ZrTiS2 (Pmmn)

ZrTiS2 was built from TiS (P63/mmc) by making a 2 + 2 superlattice of Ti and Zr (10-10) planes.

Method
VASP relaxed the cell in r2SCAN, with PBE PAW potentials (S, Ti_sv, Zr_sv), a 450 eV cutoff, Gaussian smearing of 0.1 eV. A copy was also relaxed with PBEsol (VASP) and the machine-learned potential PET-MAD-S 1.6.

Computing times, on virtual CPUs of a shared AMD EPYC server
Method | k-points | One run
r2SCAN (VASP) | 9×5×3 | not given
r2SCAN (GPAW) | 9×5×3 | 8.4 min on 8 CPUs
PBEsol (VASP) | 9×5×3 | not given
OFR2 (VASP) | 9×5×3 | not given
PET-MAD-S 1.6 | n/a | under 1 s on 1 CPU
One run is the wall time to compute the 16-atom cell from scratch, at fixed geometry with those k-points, plus any analysis of its bands, orbitals and charges, which differs between methods.

The formation energy's elemental references include the S8 molecule. The density of states is a broadened average over interpolated bands, and can be 20% or more from the value at the Fermi level itself.

Structure
The crystal is orthorhombic (Pmmn). Its primitive cell in POSCAR format:
ZrTiS2
1.0
3.3443 0 0
0 6.742 0
0 0 11.598
S Zr Ti
8 4 4
Direct
0.5 0.75 0.0846
0.5 0.75 0.5835
0 0.75 0.3471
0 0.75 0.821
0 0.25 0.1654
0 0.25 0.6665
0.5 0.25 0.429
0.5 0.25 0.9029
0 0.0001 0.9926
0.5 0.9999 0.2574
0 0.4999 0.9926
0.5 0.5001 0.2574
0 0.9994 0.5085
0.5 0.0006 0.7415
0 0.5006 0.5085
0.5 0.4994 0.7415

Stability
At 0 K, PET-MAD-S 1.6 finds it unstable, with imaginary vibration at the zone centre (down to 51i cm⁻¹).

Properties
Formation energy (eV/atom): r2SCAN gives −1.649, PBEsol gives −1.634, PET-MAD-S 1.6 gives −1.674
Volume per atom (Å³): r2SCAN gives 16.34, PBEsol gives 15.76, PET-MAD-S 1.6 gives 16.48
Density of states within 0.4 eV of E_F (states/eV per atom): r2SCAN gives 0.51, PBEsol gives 0.49

It has no band gap in r2SCAN, and the states at the Fermi level are mainly Ti d and Zr d. The tight-binding model GFN1-xTB disagrees on the density of states within 0.4 eV of E_F, giving 2.55 states/eV per atom.